Crystal record: Nd2O2Te (P-3m1)

This crystal was derived from Nd2O2Se (P-3m1) by replacing Se by Te. The last PBEsol run on this cell left a force of 0.11 eV/Å, so it isn't at rest in the electronic state that this run found.

We optimised the atoms and lattice with plane-wave PBEsol in VASP, keeping the symmetry. For comparison we relaxed it with the machine-learned potential MACE-MPA-0 and r2SCAN+D3(BJ) (VASP).

Computing times, on virtual CPUs of a shared server
Method | k-points | Work | Runs | Total CPU time
PBEsol (VASP) | 11×11×5 | 4 cells of 5 atoms, relaxed | 31 | 3.6 h
r2SCAN+D3(BJ) (VASP) | 11×11×5 | 2 cells of 5 atoms, relaxed | 17 | 3.7 h
MACE-MPA-0 | n/a | 4 cells of 5 atoms, relaxed, some with phonons and elastic constants | 46 | under 20 s
This crystal was computed as one of a series. A total includes any relaxation, mostly from another method's geometry, and further runs for band edges, spin states, other properties or references, whose cells and meshes can differ.

Spin-orbit coupling is left out of the properties listed below, though the crystal holds Te. PBEsol: Without U the 4f levels lie too near the Fermi level. r2SCAN+D3(BJ): Without U the 4f levels lie too near the Fermi level. Bulk Nd2O2Te was computed with parallel spins. At its relaxed geometry under PBEsol, one antiparallel start ends about 75 meV per magnetic atom higher, and no other order was tried.

The crystal is trigonal (P-3m1). Its primitive cell in fractional coordinates:
a, b, c = 3.961, 3.961, 7.388 Å; α, β, γ = 90°, 90°, 120°
O 0.6667 0.3333 0.3825
O 0.3333 0.6667 0.6175
Te 0 0 0
Nd 0.6667 0.3333 0.6945
Nd 0.3333 0.6667 0.3055

At 0 K, MACE-MPA-0 finds no imaginary vibration in a supercell of 20 atoms.

Band gap (eV): PBEsol gives 0.00, r2SCAN+D3(BJ) gives 0.17
Formation energy (eV/atom): PBEsol gives −2.825, MACE-MPA-0 gives −2.918, r2SCAN+D3(BJ) gives −3.160
Spin moment per atom (μB): PBEsol gives 1.20, r2SCAN+D3(BJ) gives 1.20
Volume per atom (Å³): PBEsol gives 20.07, MACE-MPA-0 gives 21.41, r2SCAN+D3(BJ) gives 20.74
Bulk modulus (GPa): MACE-MPA-0 gives 78

It has no band gap in PBEsol, and the states at the Fermi level are mainly Nd f.